Crystal record: YZrGe (P4/nmm)

The starting structure is a calculated one from the Alexandria database (agm002278236).

Structure relaxed by r2SCAN in a DFT program. Relaxed separately: the hybrid HSE06.

Computing times, on virtual CPUs of a shared AMD EPYC server
Method | k-points | One run
r2SCAN | 9×9×5 | 32 s on 1 CPU
r2SCAN+SOC | 9×9×5 | 1.7 min on 1 CPU
HSE06 | 7×7×4 | 36 s on 4 CPUs
HISS+SOC | 7×7×4 | 4.3 min on 12 CPUs
One run is the wall time to compute the 6-atom cell from scratch, at fixed geometry with those k-points, plus any analysis of its bands, orbitals and charges, which differs between methods.

The plasma energy is the unscreened one, from the bands' slopes on the Fermi surface, which was sampled on a fine grid of its own, and not on the k-mesh. It is not the plasmon's energy, which is shifted by transitions between bands. Among metals that have been measured, Drude fits to optical data mostly come within 10% of such values for simple and noble metals. They are up to about 40% lower for transition metals and their compounds, and lower still for strongly correlated ones. The mean over directions is a root mean square, and can be far from the value in any one direction: here the values in the basal plane and along c differ by a factor of up to 1.8. The resistivity is only the part that phonons cause in a perfect, ordered crystal, by the Boltzmann equation with harmonic phonons and no thermal expansion. In tests, half of 74 compounds measured 1.1 to 2 times r2SCAN's value, or 1.2 to 2.1 times PBEsol's, in part from their defects. A quarter measured more, carbides often several times as much, and a few about a third less than was computed. The mean over directions is the inverse of the mean conductivity, and is near a polycrystal's value. HSE06 tends to make a metal's bands too wide and its moments too large, so a GGA is often nearer to measurement.

{"space_group": "P4/nmm (No. 129, origin choice 1)", "abc_angstrom": [4.194, 4.194, 7.92], "angles": [90, 90, 90], "sites": [["Ge", "2c", 0, 0.5, 0.2629], ["Y", "2c", 0.5, 0, 0.3471], ["Zr", "2a", 0, 0, 0]]}

At 0 K, r2SCAN finds no imaginary vibration in a supercell of 108 atoms.

Property | r2SCAN | HSE06
Formation energy (eV/atom) | −0.826 | −0.828
Volume per atom (Å³) | 23.22 | 23.20
Resistivity from phonons at 300 K (mean over directions), in μΩ cm | 58.7 | n/a
Drude plasma energy (mean over directions), in eV | 2.90 | n/a

It has no band gap in r2SCAN, and the states at the Fermi level are mainly Zr d and Y d. It has none in HSE06 or HISS+SOC either.